La2YTi3O9 (P-3m1)

This crystal was built from LaAlO3 (Pm-3m) by replacing 33.3% of the La by Y in an ordered pattern, then replacing Al by Ti.

Method
VASP relaxed the cell in PBE, with PBE PAW potentials (O, Ti_sv, Y_sv, La), a 520 eV cutoff, Gaussian smearing of 0.1 eV. A copy was also relaxed with the machine-learned potential MACE-MPA-0.

Computing times, on virtual CPUs of a shared server
Method | k-points | One run
PBE (VASP) | 7×7×5 | 2.8 min on 4 CPUs
MACE-MPA-0 | n/a | under 1 s on 1 CPU
One run is the wall time to compute the 15-atom cell from scratch, at fixed geometry with those k-points, plus any analysis of its bands, orbitals and charges, which differs between methods.

A machine-learned potential finds that this structure, once disturbed, distorts and gains at least 76 meV per atom. The density of states is a broadened average over interpolated bands, and can be 20% or more from the value at the Fermi level itself.

Structure
data_La2YTi3O9
_symmetry_space_group_name_H-M 'P-3m1'
_symmetry_Int_Tables_number 164
_cell_length_a 5.568
_cell_length_b 5.568
_cell_length_c 6.798
_cell_angle_alpha 90
_cell_angle_beta 90
_cell_angle_gamma 120
loop_
_atom_site_label
_atom_site_fract_x
_atom_site_fract_y
_atom_site_fract_z
O1 0 0.5 0
O2 0.3293 0.1646 0.3287
Ti1 0.6667 0.3333 0.1669
Ti2 0 0 0.5
Y1 0 0 0
La1 0.3333 0.6667 0.3231

Properties
Property | Method and value
Formation energy (eV/atom) | PBE gives −3.127, MACE-MPA-0 gives −3.271
Volume per atom (Å³) | PBE gives 12.17, MACE-MPA-0 gives 12.23
Density of states within 0.4 eV of E_F (states/eV per atom) | PBE gives 0.43

It has no band gap in PBE.

Stability
At 0 K, MACE-MPA-0 finds it unstable, with imaginary vibration at the zone centre (down to 183i cm⁻¹).